Relaxed structures: ThRhAs

The As and Th atoms of ThRhAs were arranged in different patterns on the sites that they share. All patterns used one cell of 12 atoms with 8 of these sites, and the atoms and the lattice relaxed.

ThRhAs (F-43m), relaxed in TM (VASP):
{"group": "F-43m", "cell": {"a": 6.448}, "sites": [["As", "4b", 0, 0, 0.5], ["Rh", "4d", 0.25, 0.25, 0.75], ["Th", "4a", 0, 0, 0]]}

ThRhAs (F-43m), relaxed in MS2 (VASP):
{"group": "F-43m", "cell": {"a": 6.44}, "sites": [["As", "4b", 0, 0, 0.5], ["Rh", "4d", 0.25, 0.25, 0.75], ["Th", "4a", 0, 0, 0]]}

ThRhAs (P-42m), unstable to distortion according to a learned potential, relaxed in PBEsol (VASP):
{"group": "P-42m", "cell": {"a": 6.639, "c": 6.126}, "sites": [["As", "1a", 0, 0, 0], ["As", "1b", 0.5, 0.5, 0.5], ["As", "2e", 0, 0.5, 0], ["Rh", "4n", 0.2276, 0.2276, 0.7743], ["Th", "1c", 0, 0, 0.5], ["Th", "1d", 0.5, 0.5, 0], ["Th", "2f", 0, 0.5, 0.5]]}

ThRhAs (P-43m), unstable to distortion according to a learned potential, relaxed in PBEsol (VASP):
{"group": "P-43m", "cell": {"a": 6.412}, "sites": [["As", "1b", 0.5, 0.5, 0.5], ["As", "3c", 0, 0.5, 0.5], ["Rh", "4e", 0.2792, 0.2792, 0.2792], ["Th", "1a", 0, 0, 0], ["Th", "3d", 0, 0, 0.5]]}

ThRhAs (P-43m), unstable to distortion according to a learned potential, relaxed in TM (VASP):
{"group": "P-43m", "cell": {"a": 6.419}, "sites": [["As", "1b", 0.5, 0.5, 0.5], ["As", "3c", 0, 0.5, 0.5], ["Rh", "4e", 0.2807, 0.2807, 0.2807], ["Th", "1a", 0, 0, 0], ["Th", "3d", 0, 0, 0.5]]}

ThRhAs (P-43m), unstable to distortion according to a learned potential, relaxed in MS2 (VASP):
{"group": "P-43m", "cell": {"a": 6.408}, "sites": [["As", "1b", 0.5, 0.5, 0.5], ["As", "3c", 0, 0.5, 0.5], ["Rh", "4e", 0.2814, 0.2814, 0.2814], ["Th", "1a", 0, 0, 0], ["Th", "3d", 0, 0, 0.5]]}

ThRhAs (P4/nmm), relaxed in r2SCAN (VASP):
{"group": "P4/nmm", "origin": 2, "cell": {"a": 4.784, "c": 5.924}, "sites": [["As", "2b", 0.25, 0.75, 0.5], ["Rh", "2c", 0.25, 0.25, 0.6529], ["Th", "2a", 0.25, 0.75, 0]]}

ThRhAs (P4/nmm), relaxed in PBEsol (VASP):
{"group": "P4/nmm", "origin": 2, "cell": {"a": 4.722, "c": 5.902}, "sites": [["As", "2b", 0.25, 0.75, 0.5], ["Rh", "2c", 0.25, 0.25, 0.6584], ["Th", "2a", 0.25, 0.75, 0]]}
